Relaxed structures: Ba3SrNb2O9

In Ba3SrNb2O9, one Nb atom in 4 was replaced by Mg or Sc. All runs used one cell of 30 atoms, in which the atoms and the lattice relaxed.

Ba3SrNb2O9 (P-3m1), relaxed in HSE06 (VASP):
{"group": "P-3m1", "cell": {"a": 5.929, "c": 7.705}, "sites": [["Ba", "1a", 0, 0, 0], ["Ba", "2d", "1/3", "2/3", 0.2872], ["Nb", "2d", "1/3", "2/3", 0.8316], ["O", "3e", 0, 0.5, 0], ["O", "6i", 0.1769, 0.3537, 0.7055], ["Sr", "1b", 0, 0, 0.5]]}

Sc substituting for Nb in Ba3SrNb2O9 (P-3m1), 1 in 4, spin-polarized, relaxed in PBEsol (VASP):
30
Lattice="5.8899 0 0 -2.9449 5.1008 0 0 0 15.6527" pbc="T T T"
Nb 2.945 1.7 1.268
O 1.535 0.887 2.216
O 4.354 0.887 2.216
O 2.945 3.328 2.216
Ba 0 3.401 2.216
Sr 0 0 3.839
O 0 1.804 5.426
O -1.382 4.199 5.426
O 1.382 4.199 5.426
Ba 2.945 1.7 5.667
Sc 0 3.401 6.731
Ba 0 0 7.936
O 2.945 0.053 7.893
O 1.519 2.524 7.893
O 4.371 2.524 7.893
Nb 2.945 1.7 9.174
Ba 0 3.401 10.135
O 1.534 0.886 10.161
O 4.356 0.886 10.161
O 2.945 3.329 10.161
Sr 0 0 11.768
O 0 1.786 13.349
O -1.398 4.208 13.349
O 1.398 4.208 13.349
Ba 2.945 1.7 13.424
Nb 0 3.401 14.335
Ba 0 0 15.626
O 2.945 0.001 15.614
O 1.473 2.55 15.614
O 4.417 2.55 15.614
